Relaxed structures: Sc

A uniaxial stress strained pure Sc along [0001]. Positive strain is tensile. The atoms and the rest of the lattice relaxed, so that the only stress is the imposed one.

Sc (P63/mmc), relaxed in PW91 (VASP):
{"group": "P6_3/mmc", "cell": {"a": 3.313, "c": 5.145}, "sites": [["Sc", "2c", "1/3", "2/3", 0.25]]}

Sc (P63/mmc), -1.5% uniaxial strain along [0001], relaxed in PBEsol (our DFT code):
{"group": "P6_3/mmc", "cell": {"a": 3.287, "c": 5.006}, "sites": [["Sc", "2c", "1/3", "2/3", 0.25]]}

Sc (P63/mmc), -1.5% uniaxial strain along [0001], relaxed in r2SCAN (our DFT code):
{"group": "P6_3/mmc", "cell": {"a": 3.339, "c": 5.104}, "sites": [["Sc", "2c", "1/3", "2/3", 0.25]]}

Sc (P63/mmc), -3% uniaxial strain along [0001], relaxed in PBEsol (our DFT code):
{"group": "P6_3/mmc", "cell": {"a": 3.297, "c": 4.93}, "sites": [["Sc", "2c", "1/3", "2/3", 0.25]]}

Sc (P63/mmc), -3% uniaxial strain along [0001], relaxed in r2SCAN (our DFT code):
{"group": "P6_3/mmc", "cell": {"a": 3.35, "c": 5.027}, "sites": [["Sc", "2c", "1/3", "2/3", 0.25]]}

Sc (P63/mmc), -4.5% uniaxial strain along [0001], relaxed in PBEsol (our DFT code):
{"group": "P6_3/mmc", "cell": {"a": 3.308, "c": 4.853}, "sites": [["Sc", "2c", "1/3", "2/3", 0.25]]}

Sc (P63/mmc), -4.5% uniaxial strain along [0001], relaxed in PW91 (VASP):
{"group": "P6_3/mmc", "cell": {"a": 3.345, "c": 4.913}, "sites": [["Sc", "2c", "1/3", "2/3", 0.25]]}

Sc (P63/mmc), -4.5% uniaxial strain along [0001], relaxed in r2SCAN (our DFT code):
{"group": "P6_3/mmc", "cell": {"a": 3.36, "c": 4.949}, "sites": [["Sc", "2c", "1/3", "2/3", 0.25]]}

Sc (P63/mmc), -4.5% uniaxial strain along [0001], relaxed in PBE (SIESTA):
{"group": "P6_3/mmc", "cell": {"a": 3.345, "c": 4.931}, "sites": [["Sc", "2c", "1/3", "2/3", 0.25]]}

Sc (P63/mmc), -4.5% uniaxial strain along [0001], other dimensions held, relaxed in PBEsol (our DFT code):
{"group": "P6_3/mmc", "cell": {"a": 3.277, "c": 4.853}, "sites": [["Sc", "2c", "1/3", "2/3", 0.25]]}

Sc (P63/mmc), -4.5% uniaxial strain along [0001], other dimensions held, relaxed in r2SCAN (our DFT code):
{"group": "P6_3/mmc", "cell": {"a": 3.329, "c": 4.949}, "sites": [["Sc", "2c", "1/3", "2/3", 0.25]]}
